Relaxed structures: Al2CO

In Al2CO, a fraction x of the Al atoms was replaced by Ga. Every composition used one cell of 8 atoms with 4 of these sites, and the atoms and the lattice relaxed.

Al2CO (P-4m2), relaxed in HSE06 (our DFT code):
{"group": "P-4m2", "cell": {"a": 3.276, "c": 4.117}, "sites": [["Al", "2g", 0, 0.5, 0.7598], ["C", "1a", 0, 0, 0], ["O", "1c", 0.5, 0.5, 0.5]]}

Al2CO (P-4m2), relaxed in AM05 (VASP):
{"group": "P-4m2", "cell": {"a": 3.292, "c": 4.107}, "sites": [["Al", "2g", 0, 0.5, 0.7596], ["C", "1a", 0, 0, 0], ["O", "1c", 0.5, 0.5, 0.5]]}

Al2CO (P-4m2), relaxed in SCAN+rVV10 (VASP):
{"group": "P-4m2", "cell": {"a": 3.269, "c": 4.112}, "sites": [["Al", "2g", 0, 0.5, 0.7599], ["C", "1a", 0, 0, 0], ["O", "1c", 0.5, 0.5, 0.5]]}

Al2CO (P-4m2), relaxed in HISS (our DFT code):
{"group": "P-4m2", "cell": {"a": 3.259, "c": 4.108}, "sites": [["Al", "2g", 0, 0.5, 0.7604], ["C", "1a", 0, 0, 0], ["O", "1c", 0.5, 0.5, 0.5]]}

Al2CO (P-4m2), relaxed in LDA (SIESTA):
{"group": "P-4m2", "cell": {"a": 3.278, "c": 4.085}, "sites": [["Al", "2g", 0, 0.5, 0.7603], ["C", "1a", 0, 0, 0], ["O", "1c", 0.5, 0.5, 0.5]]}

Al3GaC2O2 (Fmm2), relaxed in PBEsol (our DFT code):
{"group": "Fmm2", "cell": {"a": 6.585, "b": 6.645, "c": 8.36}, "sites": [["Al", "4a", 0, 0, 0.3766], ["Al", "8b", 0.25, 0.25, 0.1288], ["C", "8d", 0.2424, 0, 0.2488], ["Ga", "4a", 0, 0, 0.8534], ["O", "8c", 0, 0.2364, 0.5074]]}

Al3GaC2O2 (Fmm2), relaxed in AM05 (VASP):
{"group": "Fmm2", "cell": {"a": 6.582, "b": 6.65, "c": 8.371}, "sites": [["Al", "4a", 0, 0, 0.3769], ["Al", "8b", 0.25, 0.25, 0.1289], ["C", "8d", 0.2424, 0, 0.249], ["Ga", "4a", 0, 0, 0.852], ["O", "8c", 0, 0.2359, 0.5076]]}

Al3GaC2O2 (Fmm2), relaxed in SCAN+rVV10 (VASP):
{"group": "Fmm2", "cell": {"a": 6.545, "b": 6.619, "c": 8.361}, "sites": [["Al", "4a", 0, 0, 0.3767], ["Al", "8b", 0.25, 0.25, 0.1289], ["C", "8d", 0.2416, 0, 0.2483], ["Ga", "4a", 0, 0, 0.8533], ["O", "8c", 0, 0.2349, 0.5078]]}

Al3GaC2O2 (Fmm2), relaxed in HISS (our DFT code):
{"group": "Fmm2", "cell": {"a": 6.527, "b": 6.582, "c": 8.353}, "sites": [["Al", "4a", 0, 0, 0.3759], ["Al", "8b", 0.25, 0.25, 0.1291], ["C", "8d", 0.2427, 0, 0.2489], ["Ga", "4a", 0, 0, 0.8542], ["O", "8c", 0, 0.2366, 0.5069]]}

AlGaCO (Pmm2), relaxed in HSE06 (our DFT code):
{"group": "Pmm2", "cell": {"a": 3.294, "b": 3.329, "c": 4.238}, "sites": [["Al", "1b", 0, 0.5, 0.2435], ["C", "1a", 0, 0, 0.0053], ["Ga", "1c", 0.5, 0, 0.7748], ["O", "1d", 0.5, 0.5, 0.4763]]}

AlGaCO (Pmm2), relaxed in PBEsol (our DFT code):
{"group": "Pmm2", "cell": {"a": 3.304, "b": 3.337, "c": 4.225}, "sites": [["Al", "1a", 0, 0, 0.2439], ["C", "1b", 0, 0.5, 0.0044], ["Ga", "1d", 0.5, 0.5, 0.7757], ["O", "1c", 0.5, 0, 0.476]]}

AlGaCO (Pmm2), relaxed in r2SCAN (our DFT code):
{"group": "Pmm2", "cell": {"a": 3.291, "b": 3.33, "c": 4.245}, "sites": [["Al", "1b", 0, 0.5, 0.2433], ["C", "1a", 0, 0, 0.0052], ["Ga", "1c", 0.5, 0, 0.7759], ["O", "1d", 0.5, 0.5, 0.4756]]}

AlGaCO (Pmm2), relaxed in AM05 (VASP):
{"group": "Pmm2", "cell": {"a": 3.301, "b": 3.338, "c": 4.232}, "sites": [["Al", "1b", 0, 0.5, 0.2436], ["C", "1a", 0, 0, 0.0037], ["Ga", "1c", 0.5, 0, 0.7772], ["O", "1d", 0.5, 0.5, 0.4755]]}

AlGaCO (Pmm2), relaxed in SCAN+rVV10 (VASP):
{"group": "Pmm2", "cell": {"a": 3.286, "b": 3.326, "c": 4.229}, "sites": [["Al", "1b", 0, 0.5, 0.2438], ["C", "1a", 0, 0, 0.006], ["Ga", "1c", 0.5, 0, 0.7754], ["O", "1d", 0.5, 0.5, 0.4748]]}

AlGaCO (Pmm2), relaxed in HISS (our DFT code):
{"group": "Pmm2", "cell": {"a": 3.276, "b": 3.305, "c": 4.222}, "sites": [["Al", "1b", 0, 0.5, 0.2433], ["C", "1a", 0, 0, 0.0042], ["Ga", "1c", 0.5, 0, 0.7751], ["O", "1d", 0.5, 0.5, 0.4774]]}

AlGaCO (Pmm2), relaxed in LDA (SIESTA):
{"group": "Pmm2", "cell": {"a": 3.291, "b": 3.327, "c": 4.194}, "sites": [["Al", "1b", 0, 0.5, 0.2437], ["C", "1a", 0, 0, 0.0048], ["Ga", "1c", 0.5, 0, 0.7765], ["O", "1d", 0.5, 0.5, 0.475]]}

AlGa3C2O2 (Fmm2), relaxed in PBEsol (our DFT code):
{"group": "Fmm2", "cell": {"a": 6.657, "b": 6.673, "c": 8.562}, "sites": [["Al", "4a", 0, 0, 0.1237], ["C", "8c", 0, 0.2439, 0.2489], ["Ga", "4a", 0, 0, 0.641], ["Ga", "8b", 0.25, 0.25, 0.3636], ["O", "8d", 0.2395, 0, 0.005]]}

AlGa3C2O2 (Fmm2), relaxed in r2SCAN (our DFT code):
{"group": "Fmm2", "cell": {"a": 6.645, "b": 6.663, "c": 8.586}, "sites": [["Al", "4a", 0, 0, 0.1237], ["C", "8c", 0, 0.2435, 0.2488], ["Ga", "4a", 0, 0, 0.6411], ["Ga", "8b", 0.25, 0.25, 0.3637], ["O", "8d", 0.2385, 0, 0.0051]]}

AlGa3C2O2 (Fmm2), relaxed in AM05 (VASP):
{"group": "Fmm2", "cell": {"a": 6.654, "b": 6.673, "c": 8.581}, "sites": [["Al", "4a", 0, 0, 0.1238], ["C", "8c", 0, 0.2441, 0.2491], ["Ga", "4a", 0, 0, 0.6419], ["Ga", "8b", 0.25, 0.25, 0.363], ["O", "8d", 0.2393, 0, 0.0051]]}

AlGa3C2O2 (Fmm2), relaxed in SCAN+rVV10 (VASP):
{"group": "Fmm2", "cell": {"a": 6.647, "b": 6.658, "c": 8.543}, "sites": [["Al", "4a", 0, 0, 0.1233], ["C", "8c", 0, 0.2431, 0.2487], ["Ga", "4a", 0, 0, 0.6417], ["Ga", "8b", 0.25, 0.25, 0.3636], ["O", "8d", 0.2381, 0, 0.0053]]}

AlGa3C2O2 (Fmm2), relaxed in HISS (our DFT code):
{"group": "Fmm2", "cell": {"a": 6.603, "b": 6.616, "c": 8.548}, "sites": [["Al", "4a", 0, 0, 0.1241], ["C", "8c", 0, 0.2442, 0.249], ["Ga", "4a", 0, 0, 0.6404], ["Ga", "8b", 0.25, 0.25, 0.364], ["O", "8d", 0.2393, 0, 0.0048]]}

Ga2CO (P-4m2), relaxed in HSE06 (our DFT code):
{"group": "P-4m2", "cell": {"a": 3.342, "c": 4.339}, "sites": [["C", "1a", 0, 0, 0], ["Ga", "2g", 0, 0.5, 0.77], ["O", "1c", 0.5, 0.5, 0.5]]}

Ga2CO (P-4m2), relaxed in AM05 (VASP):
{"group": "P-4m2", "cell": {"a": 3.342, "c": 4.336}, "sites": [["C", "1a", 0, 0, 0], ["Ga", "2g", 0, 0.5, 0.772], ["O", "1c", 0.5, 0.5, 0.5]]}

Ga2CO (P-4m2), relaxed in SCAN+rVV10 (VASP):
{"group": "P-4m2", "cell": {"a": 3.342, "c": 4.309}, "sites": [["C", "1a", 0, 0, 0], ["Ga", "2g", 0, 0.5, 0.7702], ["O", "1c", 0.5, 0.5, 0.5]]}

Ga2CO (P-4m2), relaxed in HISS (our DFT code):
{"group": "P-4m2", "cell": {"a": 3.317, "c": 4.317}, "sites": [["C", "1a", 0, 0, 0], ["Ga", "2g", 0, 0.5, 0.7701], ["O", "1c", 0.5, 0.5, 0.5]]}

Ga2CO (P-4m2), relaxed in LDA (SIESTA):
{"group": "P-4m2", "cell": {"a": 3.332, "c": 4.302}, "sites": [["C", "1a", 0, 0, 0], ["Ga", "2g", 0, 0.5, 0.7713], ["O", "1c", 0.5, 0.5, 0.5]]}
